Relaxed structures: ZrO2

In ZrO2, every Zr atom was replaced by Ti or Hf. Each began in the structure of ZrO2, and the atoms and the lattice relaxed within its symmetry.

ZrO2 (Pnma), relaxed in r2SCAN:
{"group": "Pnma", "cell": {"a": 10.593, "b": 3.49, "c": 3.837}, "sites": [["O", "4c", 0.0396, 0.75, 0.2076], ["O", "4c", 0.2173, 0.25, 0.5947], ["Zr", "4c", 0.134, 0.25, 0.0857]]}

ZrO2 (Pnma), relaxed in PBEsol:
{"group": "Pnma", "cell": {"a": 10.508, "b": 3.461, "c": 3.841}, "sites": [["O", "4c", 0.0393, 0.75, 0.2087], ["O", "4c", 0.2181, 0.25, 0.5863], ["Zr", "4c", 0.1346, 0.25, 0.0772]]}

ZrO2 (Pnma), relaxed in r2SCAN+D3(BJ)-ATM:
{"group": "Pnma", "cell": {"a": 10.566, "b": 3.482, "c": 3.828}, "sites": [["O", "4c", 0.0389, 0.75, 0.2101], ["O", "4c", 0.2177, 0.25, 0.5969], ["Zr", "4c", 0.1339, 0.25, 0.088]]}

TiO2 (Pnma), relaxed in r2SCAN:
{"group": "Pnma", "cell": {"a": 9.976, "b": 3.23, "c": 3.631}, "sites": [["O", "4c", 0.0438, 0.75, 0.2002], ["O", "4c", 0.2109, 0.25, 0.5878], ["Ti", "4c", 0.1345, 0.25, 0.0698]]}

TiO2 (Pnma), relaxed in PBEsol:
{"group": "Pnma", "cell": {"a": 9.876, "b": 3.196, "c": 3.652}, "sites": [["O", "4c", 0.0425, 0.75, 0.2036], ["O", "4c", 0.2124, 0.25, 0.5806], ["Ti", "4c", 0.1353, 0.25, 0.0628]]}

TiO2 (Pnma), relaxed in r2SCAN+D3(BJ)-ATM:
{"group": "Pnma", "cell": {"a": 9.939, "b": 3.215, "c": 3.632}, "sites": [["O", "4c", 0.0432, 0.75, 0.2026], ["O", "4c", 0.2115, 0.25, 0.5867], ["Ti", "4c", 0.1347, 0.25, 0.0691]]}

HfO2 (Pnma), relaxed in r2SCAN (doubtful: two programs disagree under PBEsol):
{"group": "Pnma", "cell": {"a": 10.519, "b": 3.455, "c": 3.824}, "sites": [["Hf", "4c", 0.1344, 0.25, 0.0806], ["O", "4c", 0.04, 0.75, 0.2063], ["O", "4c", 0.2169, 0.25, 0.5888]]}

HfO2 (Pnma), relaxed in PBEsol (doubtful: two programs disagree under PBEsol):
{"group": "Pnma", "cell": {"a": 10.461, "b": 3.436, "c": 3.828}, "sites": [["Hf", "4c", 0.1348, 0.25, 0.0747], ["O", "4c", 0.0396, 0.75, 0.2076], ["O", "4c", 0.2176, 0.25, 0.5832]]}

HfO2 (Pnma), relaxed in r2SCAN+D3(BJ)-ATM:
{"group": "Pnma", "cell": {"a": 10.497, "b": 3.448, "c": 3.817}, "sites": [["Hf", "4c", 0.1344, 0.25, 0.0818], ["O", "4c", 0.0395, 0.75, 0.2082], ["O", "4c", 0.2172, 0.25, 0.5899]]}

TiO2 (Pnma), held on the lattice of ZrO2, relaxed in r2SCAN:
{"group": "Pnma", "cell": {"a": 10.594, "b": 3.49, "c": 3.837}, "sites": [["O", "4c", 0.0578, 0.75, 0.1243], ["O", "4c", 0.1932, 0.25, 0.5965], ["Ti", "4c", 0.1282, 0.25, 0.0315]]}

TiO2 (Pnma), held on the lattice of ZrO2, relaxed in PBEsol:
{"group": "Pnma", "cell": {"a": 10.508, "b": 3.461, "c": 3.841}, "sites": [["O", "4c", 0.0571, 0.75, 0.126], ["O", "4c", 0.1958, 0.25, 0.5931], ["Ti", "4c", 0.1306, 0.25, 0.0325]]}

TiO2 (Pnma), held on the lattice of ZrO2, relaxed in r2SCAN+D3(BJ)-ATM:
{"group": "Pnma", "cell": {"a": 10.566, "b": 3.482, "c": 3.828}, "sites": [["O", "4c", 0.0574, 0.75, 0.1265], ["O", "4c", 0.194, 0.25, 0.5956], ["Ti", "4c", 0.1288, 0.25, 0.0334]]}
